Relaxed structures: Ga3Al3N4As2

In Ga3Al3N4As2, one Al atom in 9 (next to 3 N) was replaced by Ge, Sn or Pb. All runs used one cell of 36 atoms, in which the atoms and the lattice relaxed.

Ga3Al3N4As2 (P3m1), relaxed in HSE06:
{"group": "P3m1", "cell": {"a": 3.398, "c": 17.079}, "sites": [["Al", "1c", "2/3", "1/3", 0.3573], ["Al", "1c", "2/3", "1/3", 0.6413], ["Al", "1c", "2/3", "1/3", 0.9986], ["As", "1a", 0, 0, 0.7117], ["As", "1c", "2/3", "1/3", 0.213], ["Ga", "1a", 0, 0, 0.1424], ["Ga", "1a", 0, 0, 0.4994], ["Ga", "1a", 0, 0, 0.855], ["N", "1a", 0, 0, 0.0281], ["N", "1a", 0, 0, 0.3842], ["N", "1c", "2/3", "1/3", 0.5306], ["N", "1c", "2/3", "1/3", 0.8883]]}

Ga3Al3N4As2 (P3m1), relaxed in HSEsol:
{"group": "P3m1", "cell": {"a": 3.374, "c": 16.984}, "sites": [["Al", "1c", "2/3", "1/3", 0.3574], ["Al", "1c", "2/3", "1/3", 0.6411], ["Al", "1c", "2/3", "1/3", 0.9988], ["As", "1a", 0, 0, 0.7122], ["As", "1c", "2/3", "1/3", 0.213], ["Ga", "1a", 0, 0, 0.1424], ["Ga", "1a", 0, 0, 0.4993], ["Ga", "1a", 0, 0, 0.8552], ["N", "1a", 0, 0, 0.0282], ["N", "1a", 0, 0, 0.3841], ["N", "1c", "2/3", "1/3", 0.5301], ["N", "1c", "2/3", "1/3", 0.8882]]}

Ge substituting for Al (next to 3 N) in Ga3Al3N4As2 (P3m1), 1 in 9, relaxed in r2SCAN:
{"group": "P31m", "cell": {"a": 5.919, "c": 17.251}, "sites": [["Al", "1a", 0, 0, 0.0017], ["Al", "1a", 0, 0, 0.3615], ["Al", "2b", "1/3", "2/3", 0.0038], ["Al", "2b", "1/3", "2/3", 0.3556], ["Al", "2b", "1/3", "2/3", 0.6393], ["As", "1a", 0, 0, 0.7939], ["As", "2b", "1/3", "2/3", 0.7883], ["As", "3c", 0, 0.6716, 0.2867], ["Ga", "3c", 0, 0.6559, 0.5015], ["Ga", "3c", 0, 0.6618, 0.8611], ["Ga", "3c", 0, 0.668, 0.145], ["Ge", "1a", 0, 0, 0.6416], ["N", "1a", 0, 0, 0.1114], ["N", "1a", 0, 0, 0.4704], ["N", "2b", "1/3", "2/3", 0.1132], ["N", "2b", "1/3", "2/3", 0.4632], ["N", "3c", 0, 0.6052, 0.6117], ["N", "3c", 0, 0.6635, 0.9749]]}

Ge substituting for Al (next to 3 N) in Ga3Al3N4As2 (P3m1), 1 in 9, relaxed in PBEsol:
{"group": "P31m", "cell": {"a": 5.896, "c": 17.31}, "sites": [["Al", "1a", 0, 0, 0.0013], ["Al", "1a", 0, 0, 0.3628], ["Al", "2b", "1/3", "2/3", 0.0036], ["Al", "2b", "1/3", "2/3", 0.3564], ["Al", "2b", "1/3", "2/3", 0.6391], ["As", "1a", 0, 0, 0.7924], ["As", "2b", "1/3", "2/3", 0.7877], ["As", "3c", 0, 0.6724, 0.286], ["Ga", "3c", 0, 0.6566, 0.5014], ["Ga", "3c", 0, 0.6627, 0.8618], ["Ga", "3c", 0, 0.668, 0.1444], ["Ge", "1a", 0, 0, 0.6406], ["N", "1a", 0, 0, 0.1112], ["N", "1a", 0, 0, 0.4717], ["N", "2b", "1/3", "2/3", 0.1132], ["N", "2b", "1/3", "2/3", 0.4641], ["N", "3c", 0, 0.6103, 0.6119], ["N", "3c", 0, 0.6634, 0.9751]]}

Ge substituting for Al (next to 3 N) in Ga3Al3N4As2 (P3m1), 1 in 9, relaxed in HSE06:
{"group": "P31m", "cell": {"a": 5.913, "c": 17.255}, "sites": [["Al", "1a", 0, 0, 0.002], ["Al", "1a", 0, 0, 0.3616], ["Al", "2b", "1/3", "2/3", 0.0042], ["Al", "2b", "1/3", "2/3", 0.3556], ["Al", "2b", "1/3", "2/3", 0.6385], ["As", "1a", 0, 0, 0.7939], ["As", "2b", "1/3", "2/3", 0.7881], ["As", "3c", 0, 0.6718, 0.2867], ["Ga", "3c", 0, 0.6557, 0.5011], ["Ga", "3c", 0, 0.6616, 0.8618], ["Ga", "3c", 0, 0.668, 0.1449], ["Ge", "1a", 0, 0, 0.6407], ["N", "1a", 0, 0, 0.1116], ["N", "1a", 0, 0, 0.4706], ["N", "2b", "1/3", "2/3", 0.1134], ["N", "2b", "1/3", "2/3", 0.4632], ["N", "3c", 0, 0.6067, 0.6113], ["N", "3c", 0, 0.6634, 0.9754]]}

Sn substituting for Al (next to 3 N) in Ga3Al3N4As2 (P3m1), 1 in 9, relaxed in r2SCAN:
{"group": "P31m", "cell": {"a": 5.942, "c": 17.34}, "sites": [["Al", "1a", 0, 0, 0.0012], ["Al", "1a", 0, 0, 0.3614], ["Al", "2b", "1/3", "2/3", 0.0059], ["Al", "2b", "1/3", "2/3", 0.3536], ["Al", "2b", "1/3", "2/3", 0.6367], ["As", "1a", 0, 0, 0.805], ["As", "2b", "1/3", "2/3", 0.788], ["As", "3c", 0, 0.6734, 0.2862], ["Ga", "3c", 0, 0.6516, 0.4992], ["Ga", "3c", 0, 0.6532, 0.8636], ["Ga", "3c", 0, 0.6687, 0.1451], ["N", "1a", 0, 0, 0.1108], ["N", "1a", 0, 0, 0.4701], ["N", "2b", "1/3", "2/3", 0.1146], ["N", "2b", "1/3", "2/3", 0.4608], ["N", "3c", 0, 0.5914, 0.6085], ["N", "3c", 0, 0.6584, 0.9769], ["Sn", "1a", 0, 0, 0.6441]]}

Sn substituting for Al (next to 3 N) in Ga3Al3N4As2 (P3m1), 1 in 9, relaxed in PBEsol:
{"group": "P31m", "cell": {"a": 5.92, "c": 17.394}, "sites": [["Al", "1a", 0, 0, 0.0004], ["Al", "1a", 0, 0, 0.3625], ["Al", "2b", "1/3", "2/3", 0.0058], ["Al", "2b", "1/3", "2/3", 0.3543], ["Al", "2b", "1/3", "2/3", 0.6366], ["As", "1a", 0, 0, 0.8045], ["As", "2b", "1/3", "2/3", 0.7871], ["As", "3c", 0, 0.6742, 0.2854], ["Ga", "3c", 0, 0.6523, 0.8642], ["Ga", "3c", 0, 0.653, 0.4991], ["Ga", "3c", 0, 0.669, 0.1444], ["N", "1a", 0, 0, 0.1104], ["N", "1a", 0, 0, 0.4711], ["N", "2b", "1/3", "2/3", 0.1147], ["N", "2b", "1/3", "2/3", 0.4615], ["N", "3c", 0, 0.5959, 0.6086], ["N", "3c", 0, 0.6582, 0.9772], ["Sn", "1a", 0, 0, 0.6443]]}

Sn substituting for Al (next to 3 N) in Ga3Al3N4As2 (P3m1), 1 in 9, relaxed in HSE06:
{"group": "P31m", "cell": {"a": 5.938, "c": 17.335}, "sites": [["Al", "1a", 0, 0, 0.0013], ["Al", "1a", 0, 0, 0.3613], ["Al", "2b", "1/3", "2/3", 0.0062], ["Al", "2b", "1/3", "2/3", 0.3535], ["Al", "2b", "1/3", "2/3", 0.636], ["As", "1a", 0, 0, 0.8052], ["As", "2b", "1/3", "2/3", 0.7878], ["As", "3c", 0, 0.6734, 0.2862], ["Ga", "3c", 0, 0.6518, 0.4989], ["Ga", "3c", 0, 0.6526, 0.8641], ["Ga", "3c", 0, 0.6688, 0.1449], ["N", "1a", 0, 0, 0.1109], ["N", "1a", 0, 0, 0.47], ["N", "2b", "1/3", "2/3", 0.1148], ["N", "2b", "1/3", "2/3", 0.4607], ["N", "3c", 0, 0.5921, 0.6081], ["N", "3c", 0, 0.6584, 0.9774], ["Sn", "1a", 0, 0, 0.644]]}

Pb substituting for Al (next to 3 N) in Ga3Al3N4As2 (P3m1), 1 in 9, relaxed in r2SCAN:
{"group": "P31m", "cell": {"a": 5.951, "c": 17.368}, "sites": [["Al", "1a", 0, 0, 0.0011], ["Al", "1a", 0, 0, 0.3618], ["Al", "2b", "1/3", "2/3", 0.0066], ["Al", "2b", "1/3", "2/3", 0.3529], ["Al", "2b", "1/3", "2/3", 0.6351], ["As", "1a", 0, 0, 0.8094], ["As", "2b", "1/3", "2/3", 0.7878], ["As", "3c", 0, 0.6743, 0.2861], ["Ga", "3c", 0, 0.6497, 0.8643], ["Ga", "3c", 0, 0.65, 0.4985], ["Ga", "3c", 0, 0.6689, 0.1452], ["N", "1a", 0, 0, 0.1107], ["N", "1a", 0, 0, 0.4702], ["N", "2b", "1/3", "2/3", 0.115], ["N", "2b", "1/3", "2/3", 0.4598], ["N", "3c", 0, 0.5847, 0.6071], ["N", "3c", 0, 0.6569, 0.9775], ["Pb", "1a", 0, 0, 0.6463]]}

Pb substituting for Al (next to 3 N) in Ga3Al3N4As2 (P3m1), 1 in 9, relaxed in PBEsol:
{"group": "P31m", "cell": {"a": 5.93, "c": 17.417}, "sites": [["Al", "1a", 0, 0, 0.0002], ["Al", "1a", 0, 0, 0.3628], ["Al", "2b", "1/3", "2/3", 0.0065], ["Al", "2b", "1/3", "2/3", 0.3537], ["Al", "2b", "1/3", "2/3", 0.635], ["As", "1a", 0, 0, 0.8093], ["As", "2b", "1/3", "2/3", 0.7868], ["As", "3c", 0, 0.6751, 0.2853], ["Ga", "3c", 0, 0.6482, 0.8649], ["Ga", "3c", 0, 0.6518, 0.4985], ["Ga", "3c", 0, 0.6692, 0.1444], ["N", "1a", 0, 0, 0.1102], ["N", "1a", 0, 0, 0.4711], ["N", "2b", "1/3", "2/3", 0.1151], ["N", "2b", "1/3", "2/3", 0.4606], ["N", "3c", 0, 0.5889, 0.6072], ["N", "3c", 0, 0.6567, 0.9778], ["Pb", "1a", 0, 0, 0.647]]}

Pb substituting for Al (next to 3 N) in Ga3Al3N4As2 (P3m1), 1 in 9, relaxed in HSE06:
{"group": "P31m", "cell": {"a": 5.946, "c": 17.365}, "sites": [["Al", "1a", 0, 0, 0.0012], ["Al", "1a", 0, 0, 0.3616], ["Al", "2b", "1/3", "2/3", 0.0069], ["Al", "2b", "1/3", "2/3", 0.3529], ["Al", "2b", "1/3", "2/3", 0.6343], ["As", "1a", 0, 0, 0.8097], ["As", "2b", "1/3", "2/3", 0.7875], ["As", "3c", 0, 0.6742, 0.2861], ["Ga", "3c", 0, 0.6489, 0.8649], ["Ga", "3c", 0, 0.6507, 0.4981], ["Ga", "3c", 0, 0.669, 0.145], ["N", "1a", 0, 0, 0.1107], ["N", "1a", 0, 0, 0.47], ["N", "2b", "1/3", "2/3", 0.1153], ["N", "2b", "1/3", "2/3", 0.4598], ["N", "3c", 0, 0.5862, 0.6067], ["N", "3c", 0, 0.6567, 0.978], ["Pb", "1a", 0, 0, 0.6466]]}

Pb substituting for Al (next to 3 N) in Ga3Al3N4As2 (P3m1), 1 in 9, relaxed in HSEsol:
{"group": "P31m", "cell": {"a": 5.902, "c": 17.259}, "sites": [["Al", "1a", 0, 0, 0.0007], ["Al", "1a", 0, 0, 0.3618], ["Al", "2b", "1/3", "2/3", 0.0067], ["Al", "2b", "1/3", "2/3", 0.353], ["Al", "2b", "1/3", "2/3", 0.6351], ["As", "1a", 0, 0, 0.8095], ["As", "2b", "1/3", "2/3", 0.7874], ["As", "3c", 0, 0.6744, 0.2855], ["Ga", "3c", 0, 0.6488, 0.8648], ["Ga", "3c", 0, 0.6511, 0.4984], ["Ga", "3c", 0, 0.6691, 0.1447], ["N", "1a", 0, 0, 0.1107], ["N", "1a", 0, 0, 0.4706], ["N", "2b", "1/3", "2/3", 0.1153], ["N", "2b", "1/3", "2/3", 0.4602], ["N", "3c", 0, 0.5874, 0.607], ["N", "3c", 0, 0.6567, 0.9778], ["Pb", "1a", 0, 0, 0.6466]]}
